Relaxed structures: TiMoCo

Films of TiMoCo with (010) faces were cut to different thicknesses. Each has the bulk's composition, and bare surfaces. Indices refer to the conventional cell of the ordered crystal (Ima2). On the tetragonal axes of the simpler crystal in which Ti and Mo aren't told apart, (010) is of the type {100}. The in-plane lattice was held at the bulk's, and all atoms relaxed.

The (010) surface of TiMoCo (Ima2), 5.8 Å film, relaxed in PBEsol:
12
Lattice="5.8731 0 0 0 4.7968 0 0 0 17.7821" pbc="T T F"
Ti 3.368 3.598 6.666
Mo 5.364 1.199 6.826
Co 1.508 2.4 7.35
Co 1.508 4.795 7.35
Mo 5.339 3.598 8.329
Ti 3.468 1.199 8.436
Ti 0.531 1.199 9.347
Mo 2.403 3.598 9.453
Co 4.445 2.4 10.432
Co 4.445 4.795 10.432
Mo 2.428 1.199 10.956
Ti 0.431 3.598 11.117

The (010) surface of TiMoCo (Ima2), 8.8 Å film, relaxed in PBEsol:
18
Lattice="5.8731 0 0 0 4.7968 0 0 0 20.7033" pbc="T T F"
Ti 3.394 3.598 6.641
Mo 5.332 1.199 6.842
Co 1.516 0.001 7.374
Co 1.516 2.398 7.374
Mo 5.354 3.598 8.317
Ti 3.446 1.199 8.432
Ti 0.535 1.199 9.415
Mo 2.393 3.598 9.403
Co 4.411 0 10.352
Co 4.411 2.398 10.352
Mo 2.393 1.199 11.3
Ti 0.535 3.598 11.289
Ti 3.446 3.598 12.271
Mo 5.354 1.199 12.386
Co 1.516 2.399 13.33
Co 1.516 4.796 13.33
Mo 5.332 3.598 13.861
Ti 3.394 1.199 14.062

The (010) surface of TiMoCo (Ima2), 11.7 Å film, relaxed in PBEsol:
24
Lattice="5.8731 0 0 0 4.7968 0 0 0 23.6246" pbc="T T F"
Ti 3.402 3.598 6.645
Mo 5.325 1.199 6.839
Co 1.516 0.002 7.366
Co 1.516 2.397 7.366
Mo 5.352 3.598 8.327
Ti 3.457 1.199 8.432
Ti 0.551 1.199 9.401
Mo 2.369 3.598 9.395
Co 4.408 2.412 10.379
Co 4.408 4.784 10.379
Mo 2.418 1.199 11.29
Ti 0.517 3.598 11.276
Mo 5.354 1.199 12.334
Ti 3.454 3.598 12.348
Co 1.472 2.412 13.245
Co 1.472 4.784 13.245
Ti 3.488 1.199 14.223
Mo 5.305 3.598 14.229
Ti 0.52 1.199 15.192
Mo 2.416 3.598 15.298
Co 4.452 0.002 16.259
Co 4.452 2.397 16.259
Mo 2.388 1.199 16.785
Ti 0.465 3.598 16.98
